Relaxed structures: In3Sb2As

One point defect at a time was put into In3Sb2As: Sb vacancy (site 2 of 2); As vacancy; Sb-on-As antisite. The perfect cell has 24 atoms. Its lattice was held, and the atoms relaxed.

In3Sb2As (P21), relaxed in PBE:
{"group": "P2_1", "cell": {"a": 6.493, "b": 6.494, "c": 10.227, "beta": 108.51}, "sites": [["As", "2a", 0.0799, 0.25, 0.6598], ["In", "2a", 0.0773, 0.9821, 0.1742], ["In", "2a", 0.2343, 0.5, 0.5], ["In", "2a", 0.403, 0.0179, 0.8258], ["Sb", "2a", 0.2478, 0.75, 0.9956], ["Sb", "2a", 0.4168, 0.25, 0.3337]]}

A neutral Sb vacancy (site 2 of 2) in In3Sb2As (P21), 24-atom cell, relaxed in PBE:
23
Lattice="0.0005 -9.1833 0 -9.1833 0.0005 0 2.2957 2.2957 -9.6978" pbc="T T T"
In -4.475 -0.148 -9.544
In 0.602 -4.624 -9.424
Sb -4.556 -2.623 -8.157
Sb -4.624 -6.851 -8.139
Sb -0.045 -2.26 -7.994
Sb -0.061 -6.934 -7.928
In -6.824 -2.222 -6.384
In -6.839 -7.087 -6.339
In -2.458 -6.8 -6.298
In -2.403 -2.359 -6.289
Sb -6.941 -4.653 -4.775
As -2.303 -4.589 -4.705
As -6.913 -0.052 -4.712
Sb -2.574 0.044 -4.626
In -4.551 -4.113 -3.342
In -0.049 0.049 -3.286
In -0.111 -4.641 -3.089
In -4.953 0.276 -2.786
As 0.092 -6.932 -1.673
Sb 0.05 -2.258 -1.541
As -4.638 -2.197 -1.513
In -6.513 -7.101 -0.555
In -2.377 -2.274 -0.045

A neutral As vacancy in In3Sb2As (P21), 24-atom cell, relaxed in PBE:
23
Lattice="0.0005 -9.1833 0 -9.1833 0.0005 0 2.2957 2.2957 -9.6978" pbc="T T T"
In -4.749 -4.454 -9.595
In 0.293 0.037 -9.403
Sb -4.551 -2.012 -8.16
Sb -4.631 -6.906 -8.121
Sb -0.037 -2.367 -7.988
Sb -0.063 -6.807 -7.894
In -6.843 -2.04 -6.404
In -6.841 -7.014 -6.307
In -2.469 -6.845 -6.269
In -2.388 -2.348 -6.319
As -2.282 -4.584 -4.756
Sb -6.939 -4.504 -4.841
As -6.937 0.022 -4.674
Sb -2.514 -0.046 -4.608
In -4.544 -4.897 -3.397
In -0.033 0.065 -3.206
In -0.094 -4.665 -3.123
In -4.895 -0.402 -2.851
As 0.021 -6.901 -1.612
Sb -4.652 -6.982 -1.502
Sb 0.137 -2.279 -1.549
In -6.278 -2.094 -0.437
In -2.172 -6.917 -0.063

A neutral Sb-on-As antisite in In3Sb2As (P21), 24-atom cell, relaxed in PBE:
24
Lattice="0.0005 -9.1833 0 -9.1833 0.0005 0 2.2957 2.2957 -9.6978" pbc="T T T"
In -4.564 -0.043 -9.613
In -0.028 0.03 -9.625
Sb -4.609 -6.867 -8.03
Sb 0.02 -6.86 -7.982
Sb 0.018 -2.317 -8.027
Sb -4.612 -2.323 -7.933
In -2.308 -6.768 -6.36
In -6.873 -6.983 -6.322
In -2.259 -2.421 -6.322
In -6.927 -2.192 -6.283
Sb -6.9 -4.605 -4.754
Sb -2.282 0.016 -4.801
As -2.267 -4.614 -4.748
As -6.916 0.024 -4.742
In -0.078 -4.672 -3.152
In -4.493 -4.614 -3.237
In -4.677 0.023 -3.247
In 0.068 0.079 -3.161
As 0.001 -6.888 -1.612
Sb -4.594 -2.295 -1.612
Sb 0.001 -2.296 -1.557
Sb -4.592 -6.887 -1.548
In -7.017 -6.851 -0.005
In -2.165 -6.914 -0.018
